Relaxed structures: Ba2YAuO6

In Ba2YAuO6, every Y atom was replaced by Sc, La or Lu. Each began in the structure of Ba2YAuO6, and the atoms and the lattice relaxed within its symmetry.

Ba2ScAuO6 (Fm-3m), relaxed in PBEsol:
{"group": "Fm-3m", "cell": {"a": 8.134}, "sites": [["Au", "4b", 0, 0, 0.5], ["Ba", "8c", 0.25, 0.25, 0.25], ["O", "24e", 0, 0, 0.2547], ["Sc", "4a", 0, 0, 0]]}

Ba2LaAuO6 (Fm-3m), relaxed in PBEsol:
{"group": "Fm-3m", "cell": {"a": 8.538}, "sites": [["Au", "4b", 0, 0, 0.5], ["Ba", "8c", 0.25, 0.25, 0.25], ["La", "4a", 0, 0, 0], ["O", "24e", 0, 0, 0.2674]]}

Ba2LuAuO6 (Fm-3m), relaxed in PBEsol:
{"group": "Fm-3m", "cell": {"a": 8.269}, "sites": [["Au", "4b", 0, 0, 0.5], ["Ba", "8c", 0.25, 0.25, 0.25], ["Lu", "4a", 0, 0, 0], ["O", "24e", 0, 0, 0.2591]]}

Ba2ScAuO6 (Fm-3m), held on the lattice of Ba2YAuO6, relaxed in r2SCAN:
{"group": "Fm-3m", "cell": {"a": 8.388}, "sites": [["Au", "4b", 0, 0, 0.5], ["Ba", "8c", 0.25, 0.25, 0.25], ["O", "24e", 0, 0, 0.256], ["Sc", "4a", 0, 0, 0]]}

Ba2ScAuO6 (Fm-3m), held on the lattice of Ba2YAuO6, relaxed in PBEsol:
{"group": "Fm-3m", "cell": {"a": 8.331}, "sites": [["Au", "4b", 0, 0, 0.5], ["Ba", "8c", 0.25, 0.25, 0.25], ["O", "24e", 0, 0, 0.2556], ["Sc", "4a", 0, 0, 0]]}
